Trigonal AgSn2Sb from first principles

AgSn2Sb was derived from AuSn2Sb (R3m) by replacing Au by Ag.

The geometry is from r2SCAN (500 eV cutoff) under symmetry constraints. Values from PBEsol follow a separate relaxation.

Computing times, on virtual CPUs of a shared AMD EPYC server
Method | k-points | One run
r2SCAN | 10×10×10 | 68 s on 1 CPU
PBEsol | 10×10×10 | 46 s on 1 CPU
r2SCAN+SOC | 10×10×10 | 82 s on 2 CPUs
HSE06 | 8×8×8 | 70 s on 6 CPUs
One run is the wall time to compute the 4-atom cell from scratch, at fixed geometry with those k-points, plus any analysis of its bands, orbitals and charges, which differs between methods.

The plasma energy is the unscreened one, from the bands' slopes on the Fermi surface, which was sampled on a fine grid of its own, and not on the k-mesh. It is not the plasmon's energy, which is shifted by transitions between bands. Among metals that have been measured, Drude fits to optical data mostly come within 10% of such values for simple and noble metals. They are up to about 40% lower for transition metals and their compounds, and lower still for strongly correlated ones. The mean over directions is a root mean square, and can be far from the value in any one direction: here the values in the basal plane and along c differ by a factor of up to 1.5. The product ρλ of resistivity and mean free path follows from the Fermi surface alone, which was sampled on a fine grid of its own, and not on the k-mesh. It assumes one mean free path λ for all electrons, and gives neither ρ nor λ by itself. The smaller it is, the less resistivity a thin film's or wire's surfaces add. As a guide to real films it is rough: among metals that have been measured, fits to resistivity against thickness match it for some, and are larger for most, at times tenfold. The mean over directions is a harmonic one, and can be far from the value in any one direction: here the values in the basal plane and along c differ by a factor of up to 2.3.

The crystal is trigonal (R3m). Its primitive cell in fractional coordinates:
a, b, c = 4.294, 4.294, 7.172 Å; α, β, γ = 90°, 107.42°, 120°
Sn 0.1928 0.5964 0.7893
Sn 0.8184 0.4092 0.2276
Sb 0.3297 0.1648 0.4945
Ag 0.0005 0.0002 0.0007

At 0 K, PBEsol finds an imaginary vibration in a supercell of 256 atoms, which may only come from too few k-points. In r2SCAN it is unstable against its elements.

Method | Formation energy (eV/atom) | Volume per atom (Å³) | Drude plasma energy (mean over directions), in eV | Resistivity times mean free path, ρλ (mean over directions), in 10⁻¹⁶ Ω m²
r2SCAN | 0.171 | 26.86 | 6.76 | 11.3
PBEsol | 0.075 | 26.03 | 7.01 | 10.6

It has no band gap in r2SCAN. It has none in HSE06 either.